Computed properties of Ca4Au2AsP (P2/m)

This crystal was modelled from Ba4Au2AsP (P2/m) by replacing Ba by Ca.

Structure relaxed by HSE06 in a DFT program. Relaxed separately: r2SCAN, the machine-learned potential PET-MAD-S 1.6+D3(BJ) and r2SCAN+D3(BJ)-ATM.

Computing times, on virtual CPUs of a shared Intel Xeon server
Method | k-points | One run
HSE06 | 3×5×3 | 4.2 min on 2 CPUs
r2SCAN | 3×5×3 | 4.3 min on 1 CPU
r2SCAN+D3(BJ)-ATM | 3×5×3 | 2.2 min on 1 CPU
HISS | 2×4×2 | 3.3 min on 2 CPUs
PET-MAD-S 1.6+D3(BJ) | n/a | under 1 s on 1 CPU
One run is the wall time to compute the 8-atom cell from scratch, at fixed geometry with those k-points, plus any analysis of its bands, orbitals and charges, which differs between methods. Semilocal runs correct the energies, forces and stresses of HISS for a coarse k-mesh, and a single run's time leaves them out.

The formation energy's elemental references include orthorhombic P.

data_Ca4Au2AsP
_symmetry_space_group_name_H-M 'P2/m'
_symmetry_Int_Tables_number 10
_cell_length_a 7.259
_cell_length_b 4.341
_cell_length_c 7.521
_cell_angle_alpha 90
_cell_angle_beta 110.23
_cell_angle_gamma 90
loop_
_atom_site_label
_atom_site_fract_x
_atom_site_fract_y
_atom_site_fract_z
P1 0.5 0 0.5
As1 0.5 0.5 0
Ca1 0.709 0 0.2409
Ca2 0.2918 0.5 0.2681
Au1 0 0 0
Au2 0 0.5 0.5

Property | Method and value
Band gap (eV) | HSE06 gives 0.58, r2SCAN gives 0.27, r2SCAN+D3(BJ)-ATM gives 0.19
Formation energy (eV/atom) | HSE06 gives −0.942, r2SCAN gives −1.048, PET-MAD-S 1.6+D3(BJ) gives −1.027, r2SCAN+D3(BJ)-ATM gives −1.049
Volume per atom (Å³) | HSE06 gives 27.80, r2SCAN gives 27.08, PET-MAD-S 1.6+D3(BJ) gives 26.53, r2SCAN+D3(BJ)-ATM gives 26.54
Bulk modulus (GPa) | PET-MAD-S 1.6+D3(BJ) gives 39
Shear modulus (GPa) | PET-MAD-S 1.6+D3(BJ) gives 24
Debye temperature from elasticity (K) | PET-MAD-S 1.6+D3(BJ) gives 237

At 0 K, PBEsol in a DFT program finds it unstable, with imaginary vibration at the zone centre (down to 48i cm⁻¹).